Relaxed structures: Pt2S2SeTe

Sheets with different numbers of (0001) layers were taken from layered Pt2S2SeTe, stacked as in the bulk. Each sheet stands free in vacuum, and its atoms and in-plane lattice relaxed.

Pt2S2SeTe (P3m1), relaxed in PBE+D3(BJ) (GPAW):
{"group": "P3m1", "cell": {"a": 3.757, "c": 9.518}, "sites": [["Pt", "1b", "1/3", "2/3", 0.0173], ["Pt", "1b", "1/3", "2/3", 0.4775], ["S", "1a", 0, 0, 0.3523], ["S", "1c", "2/3", "1/3", 0.1386], ["Se", "1a", 0, 0, 0.8849], ["Te", "1c", "2/3", "1/3", 0.6294]]}

A sheet of Pt2S2SeTe (P3m1), 1 layer, relaxed in PBE+D3(BJ) (GPAW):
6
Lattice="3.7273 0 0 -1.8637 3.228 0 0 0 20.5171" pbc="T T F"
S 0 2.152 6.385
Pt 1.864 1.076 7.569
Se 0 0 8.841
Te 0 2.152 11.452
Pt 1.864 1.076 12.905
S 0 0 14.134

A sheet of Pt2S2SeTe (P3m1), 2 layers, relaxed in PBE+D3(BJ) (GPAW):
12
Lattice="3.7416 0 0 -1.8708 3.2404 0 0 0 30.0841" pbc="T T F"
S 0 2.16 6.396
Pt 1.871 1.08 7.573
Se 0 0 8.839
Te 0 2.16 11.381
Pt 1.871 1.08 12.845
S 0 0 14.044
S 0 2.16 16.08
Pt 1.871 1.08 17.244
Se 0 0 18.512
Te 0 2.16 20.987
Pt 1.871 1.08 22.426
S 0 0 23.648

A sheet of Pt2S2SeTe (P3m1), 3 layers, relaxed in PBE+D3(BJ) (GPAW):
18
Lattice="3.7444 0 0 -1.8722 3.2427 0 0 0 39.6512" pbc="T T F"
S 0 2.162 6.364
Pt 1.872 1.081 7.539
Se 0 0 8.804
Te 0 2.162 11.352
Pt 1.872 1.081 12.812
S 0 0 14.012
S 0 2.162 16.053
Pt 1.872 1.081 17.215
Se 0 0 18.486
Te 0 2.162 20.966
Pt 1.872 1.081 22.425
S 0 0 23.622
S 0 2.162 25.669
Pt 1.872 1.081 26.831
Se 0 0 28.098
Te 0 2.162 30.574
Pt 1.872 1.081 32.011
S 0 0 33.232
